Relaxed structures: Ni6CoSi7

In Ni6CoSi7, every Ni atom was replaced by V, Fe or Pd. Each began in the structure of Ni6CoSi7, and the atoms and the lattice relaxed within its symmetry.

Ni6CoSi7 (P4/mmm), relaxed in PBEsol:
{"group": "P4/mmm", "cell": {"a": 2.781, "c": 19.764}, "sites": [["Co", "1a", 0, 0, 0], ["Ni", "2g", 0, 0, 0.1409], ["Ni", "2g", 0, 0, 0.2838], ["Ni", "2g", 0, 0, 0.4283], ["Si", "1d", 0.5, 0.5, 0.5], ["Si", "2h", 0.5, 0.5, 0.0678], ["Si", "2h", 0.5, 0.5, 0.2108], ["Si", "2h", 0.5, 0.5, 0.3555]]}

V6CoSi7 (P4/mmm), unstable to distortion according to a learned potential, relaxed in HSE06:
{"group": "P4/mmm", "cell": {"a": 2.572, "c": 25.665}, "sites": [["Co", "1a", 0, 0, 0], ["Si", "1d", 0.5, 0.5, 0.5], ["Si", "2h", 0.5, 0.5, 0.0602], ["Si", "2h", 0.5, 0.5, 0.2076], ["Si", "2h", 0.5, 0.5, 0.3534], ["V", "2g", 0, 0, 0.1343], ["V", "2g", 0, 0, 0.2805], ["V", "2g", 0, 0, 0.4268]]}

Fe6CoSi7 (P4/mmm), spin-polarized, relaxed in HSE06:
{"group": "P4/mmm", "cell": {"a": 2.713, "c": 19.074}, "sites": [["Co", "1a", 0, 0, 0], ["Fe", "2g", 0, 0, 0.1449], ["Fe", "2g", 0, 0, 0.2872], ["Fe", "2g", 0, 0, 0.4291], ["Si", "1d", 0.5, 0.5, 0.5], ["Si", "2h", 0.5, 0.5, 0.0733], ["Si", "2h", 0.5, 0.5, 0.216], ["Si", "2h", 0.5, 0.5, 0.358]]}

Pd6CoSi7 (P4/mmm), unstable to distortion according to a learned potential, relaxed in HSE06:
{"group": "P4/mmm", "cell": {"a": 2.942, "c": 21.616}, "sites": [["Co", "1a", 0, 0, 0], ["Pd", "2g", 0, 0, 0.1321], ["Pd", "2g", 0, 0, 0.2803], ["Pd", "2g", 0, 0, 0.4267], ["Si", "1d", 0.5, 0.5, 0.5], ["Si", "2h", 0.5, 0.5, 0.0569], ["Si", "2h", 0.5, 0.5, 0.2049], ["Si", "2h", 0.5, 0.5, 0.3531]]}

Pd6CoSi7 (P4/mmm), held on the lattice of Ni6CoSi7, relaxed in PBEsol:
{"group": "P4/mmm", "cell": {"a": 2.781, "c": 19.764}, "sites": [["Co", "1a", 0, 0, 0], ["Pd", "2g", 0, 0, 0.1336], ["Pd", "2g", 0, 0, 0.2807], ["Pd", "2g", 0, 0, 0.4269], ["Si", "1d", 0.5, 0.5, 0.5], ["Si", "2h", 0.5, 0.5, 0.0596], ["Si", "2h", 0.5, 0.5, 0.2064], ["Si", "2h", 0.5, 0.5, 0.3534]]}

Pd6CoSi7 (P4/mmm), held on the lattice of Ni6CoSi7, relaxed in HSE06:
{"group": "P4/mmm", "cell": {"a": 2.759, "c": 19.939}, "sites": [["Co", "1a", 0, 0, 0], ["Pd", "2g", 0, 0, 0.1331], ["Pd", "2g", 0, 0, 0.2803], ["Pd", "2g", 0, 0, 0.4267], ["Si", "1d", 0.5, 0.5, 0.5], ["Si", "2h", 0.5, 0.5, 0.0585], ["Si", "2h", 0.5, 0.5, 0.2057], ["Si", "2h", 0.5, 0.5, 0.3533]]}
